Crystal record: MnCoO3 (R3c)

This crystal was derived from Ni2O3 (C2/c; itself made from V2O3 by substitution) by replacing 50% of the Ni by Co in an ordered pattern, then replacing Ni by Mn.

Method
We optimised the atoms and lattice with plane-wave PBE, keeping the symmetry. For comparison we relaxed it with the machine-learned potential MACE-MPA-0.

Computing times, on virtual CPUs of a shared Intel Xeon (Granite Rapids) server
Method | k-points | One run
PBE | 8×8×8 | 75 s on 4 CPUs
HSE06 | 4×4×4 | 4.9 min on 2 CPUs
MACE-MPA-0 | n/a | under 1 s on 1 CPU
One run is the wall time to compute the 10-atom cell from scratch, at fixed geometry with those k-points, plus any analysis of its bands, orbitals and charges, which differs between methods.

A machine-learned potential finds that this structure, once disturbed, distorts and gains at least 25 meV per atom. The formation energy's elemental references include antiferromagnetic fcc Mn. The spins were started parallel, and another order may lie lower.

Structure
The crystal is trigonal (R3c). Its primitive cell in JSON:
{"lattice_angstrom": [[4.2223, -2.4378, 0.0187], [4.2223, 2.4378, 0.0187], [-2.8349, 0.0, 4.5129]], "species": ["O", "O", "O", "O", "O", "O", "Mn", "Mn", "Co", "Co"], "fractional": [[0.9389, 0.0609, 0.251], [0.0609, 0.9389, 0.751], [0.4389, 0.2512, 0.751], [0.5609, 0.7512, 0.251], [0.2512, 0.4389, 0.251], [0.7512, 0.5609, 0.751], [0.1536, 0.6536, 0.9607], [0.6536, 0.1536, 0.4607], [0.3454, 0.8454, 0.5363], [0.8454, 0.3454, 0.0363]]}

Properties
Method | Formation energy (eV/atom) | Spin moment per atom (μB) | Volume per atom (Å³) | Bulk modulus (GPa)
PBE | −1.329 | 0.80 | 9.32 | n/a
MACE-MPA-0 | n/a | n/a | 10.17 | 178

It has no band gap in PBE, and the states at the Fermi level are mainly Co d, O p and Mn d.

Stability
At 0 K, MACE-MPA-0 finds no imaginary vibration in a supercell of 80 atoms.